Relaxed structures: Al5PAsSb3

One point defect at a time was put into Al5PAsSb3: Al vacancy (next to 4 Sb); As vacancy. The perfect cell has 40 atoms. Its lattice was held, and the atoms relaxed.

Al5PAsSb3 (R3m), relaxed in r2SCAN (our DFT code):
{"group": "R3m", "cell": {"a": 4.197, "c": 51.558}, "sites": [["Al", "3a", 0, 0, 0.0012], ["Al", "3a", 0, 0, 0.2048], ["Al", "3a", 0, 0, 0.3967], ["Al", "3a", 0, 0, 0.5971], ["Al", "3a", 0, 0, 0.8008], ["As", "3a", 0, 0, 0.049], ["P", "3a", 0, 0, 0.2509], ["Sb", "3a", 0, 0, 0.4484], ["Sb", "3a", 0, 0, 0.6488], ["Sb", "3a", 0, 0, 0.8523]]}

Al5PAsSb3 (R3m), relaxed in LDA (CP2K):
{"group": "R3m", "cell": {"a": 4.153, "c": 50.961}, "sites": [["Al", "3a", 0, 0, 0.1993], ["Al", "3a", 0, 0, 0.4029], ["Al", "3a", 0, 0, 0.6032], ["Al", "3a", 0, 0, 0.7953], ["Al", "3a", 0, 0, 0.9989], ["As", "3a", 0, 0, 0.951], ["P", "3a", 0, 0, 0.7491], ["Sb", "3a", 0, 0, 0.1477], ["Sb", "3a", 0, 0, 0.3512], ["Sb", "3a", 0, 0, 0.5515]]}

A neutral Al vacancy (next to 4 Sb) in Al5PAsSb3 (R3m), 40-atom cell, relaxed in r2SCAN (our DFT code):
{"group": "R3m", "cell": {"a": 8.395, "c": 51.558}, "sites": [["Al", "3a", 0, 0, 0.4036], ["Al", "3a", 0, 0, 0.603], ["Al", "3a", 0, 0, 0.7955], ["Al", "3a", 0, 0, 0.9977], ["Al", "9b", 0.0003, 0.5002, 0.9982], ["Al", "9b", 0.0138, 0.5069, 0.7957], ["Al", "9b", 0.167, 0.334, 0.9353], ["Al", "9b", 0.167, 0.3341, 0.7365], ["Al", "9b", 0.1696, 0.3391, 0.5334], ["As", "3a", 0, 0, 0.95], ["As", "9b", 0.0006, 0.5003, 0.9506], ["P", "3a", 0, 0, 0.7492], ["P", "9b", 0.0006, 0.5003, 0.7494], ["Sb", "3a", 0, 0, 0.1532], ["Sb", "3a", 0, 0, 0.3516], ["Sb", "3a", 0, 0, 0.5512], ["Sb", "9b", 0.003, 0.5015, 0.1481], ["Sb", "9b", 0.1669, 0.3338, 0.6846], ["Sb", "9b", 0.1831, 0.3662, 0.8836]]}

A neutral Al vacancy (next to 4 Sb) in Al5PAsSb3 (R3m), 40-atom cell, relaxed in PBEsol (our DFT code):
{"group": "R3m", "cell": {"a": 8.372, "c": 51.419}, "sites": [["Al", "3a", 0, 0, 0.4042], ["Al", "3a", 0, 0, 0.6027], ["Al", "3a", 0, 0, 0.7956], ["Al", "3a", 0, 0, 0.9968], ["Al", "9b", 0.0007, 0.5003, 0.998], ["Al", "9b", 0.0167, 0.5083, 0.7961], ["Al", "9b", 0.1672, 0.3343, 0.7368], ["Al", "9b", 0.1677, 0.3353, 0.9345], ["Al", "9b", 0.172, 0.344, 0.5339], ["As", "3a", 0, 0, 0.9489], ["As", "9b", 0.001, 0.5005, 0.9503], ["P", "3a", 0, 0, 0.7492], ["P", "9b", 0.0012, 0.5006, 0.7496], ["Sb", "3a", 0, 0, 0.1551], ["Sb", "3a", 0, 0, 0.352], ["Sb", "3a", 0, 0, 0.551], ["Sb", "9b", 0.0036, 0.5018, 0.1485], ["Sb", "9b", 0.1674, 0.3349, 0.6847], ["Sb", "9b", 0.1906, 0.3812, 0.8827]]}

A neutral Al vacancy (next to 4 Sb) in Al5PAsSb3 (R3m), 40-atom cell, relaxed in LDA (CP2K):
{"group": "R3m", "cell": {"a": 8.306, "c": 50.961}, "sites": [["Al", "3a", 0, 0, 0.0028], ["Al", "3a", 0, 0, 0.2043], ["Al", "3a", 0, 0, 0.3973], ["Al", "3a", 0, 0, 0.596], ["Al", "9b", 0.001, 0.5005, 0.5968], ["Al", "9b", 0.0016, 0.5008, 0.3988], ["Al", "9b", 0.0091, 0.5046, 0.7995], ["Al", "9b", 0.167, 0.334, 0.3352], ["Al", "9b", 0.1744, 0.3487, 0.5371], ["As", "3a", 0, 0, 0.0508], ["As", "9b", 0.1672, 0.3344, 0.3829], ["P", "3a", 0, 0, 0.2508], ["P", "9b", 0.1673, 0.3346, 0.5836], ["Sb", "3a", 0, 0, 0.449], ["Sb", "3a", 0, 0, 0.6482], ["Sb", "3a", 0, 0, 0.8454], ["Sb", "9b", 0.0012, 0.5006, 0.6488], ["Sb", "9b", 0.0439, 0.5219, 0.4506], ["Sb", "9b", 0.1682, 0.3365, 0.1849]]}

A neutral As vacancy in Al5PAsSb3 (R3m), 40-atom cell, relaxed in r2SCAN (our DFT code):
{"group": "R3m", "cell": {"a": 8.395, "c": 51.558}, "sites": [["Al", "3a", 0, 0, 0.104], ["Al", "3a", 0, 0, 0.2931], ["Al", "3a", 0, 0, 0.4793], ["Al", "3a", 0, 0, 0.7026], ["Al", "3a", 0, 0, 0.9028], ["Al", "9b", 0.0028, 0.5014, 0.2954], ["Al", "9b", 0.0083, 0.5041, 0.1079], ["Al", "9b", 0.1687, 0.3373, 0.0333], ["Al", "9b", 0.1701, 0.3402, 0.2342], ["Al", "9b", 0.1701, 0.3402, 0.8329], ["As", "9b", 0.1677, 0.3354, 0.7854], ["P", "3a", 0, 0, 0.2463], ["P", "9b", 0.0013, 0.5007, 0.2491], ["Sb", "3a", 0, 0, 0.0517], ["Sb", "3a", 0, 0, 0.6499], ["Sb", "3a", 0, 0, 0.8512], ["Sb", "9b", 0.0051, 0.5026, 0.0548], ["Sb", "9b", 0.1682, 0.3365, 0.9812], ["Sb", "9b", 0.1805, 0.361, 0.1817]]}

A neutral As vacancy in Al5PAsSb3 (R3m), 40-atom cell, relaxed in PBEsol (our DFT code):
{"group": "R3m", "cell": {"a": 8.372, "c": 51.419}, "sites": [["Al", "3a", 0, 0, 0.1042], ["Al", "3a", 0, 0, 0.2926], ["Al", "3a", 0, 0, 0.4783], ["Al", "3a", 0, 0, 0.7031], ["Al", "3a", 0, 0, 0.9028], ["Al", "9b", 0.0036, 0.5018, 0.2954], ["Al", "9b", 0.0131, 0.5066, 0.1084], ["Al", "9b", 0.1691, 0.3381, 0.0333], ["Al", "9b", 0.1704, 0.3409, 0.2341], ["Al", "9b", 0.1708, 0.3417, 0.833], ["As", "9b", 0.1674, 0.3349, 0.7854], ["P", "3a", 0, 0, 0.2457], ["P", "9b", 0.0015, 0.5007, 0.249], ["Sb", "3a", 0, 0, 0.0517], ["Sb", "3a", 0, 0, 0.6504], ["Sb", "3a", 0, 0, 0.8511], ["Sb", "9b", 0.006, 0.503, 0.0553], ["Sb", "9b", 0.1686, 0.3371, 0.9811], ["Sb", "9b", 0.1828, 0.3657, 0.1814]]}

A neutral As vacancy in Al5PAsSb3 (R3m), 40-atom cell, relaxed in LDA (CP2K):
{"group": "R3m", "cell": {"a": 8.306, "c": 50.961}, "sites": [["Al", "3a", 0, 0, 0.0973], ["Al", "3a", 0, 0, 0.297], ["Al", "3a", 0, 0, 0.5216], ["Al", "3a", 0, 0, 0.7071], ["Al", "3a", 0, 0, 0.896], ["Al", "9b", 0.0044, 0.5022, 0.3], ["Al", "9b", 0.0074, 0.5037, 0.0993], ["Al", "9b", 0.008, 0.504, 0.5003], ["Al", "9b", 0.1683, 0.3366, 0.0378], ["Al", "9b", 0.1728, 0.3455, 0.2252], ["As", "9b", 0.0015, 0.5008, 0.548], ["P", "3a", 0, 0, 0.754], ["P", "9b", 0.1674, 0.3348, 0.0842], ["Sb", "3a", 0, 0, 0.1489], ["Sb", "3a", 0, 0, 0.3498], ["Sb", "3a", 0, 0, 0.9483], ["Sb", "9b", 0.0034, 0.5017, 0.3521], ["Sb", "9b", 0.0307, 0.5154, 0.1519], ["Sb", "9b", 0.1695, 0.3389, 0.2783]]}
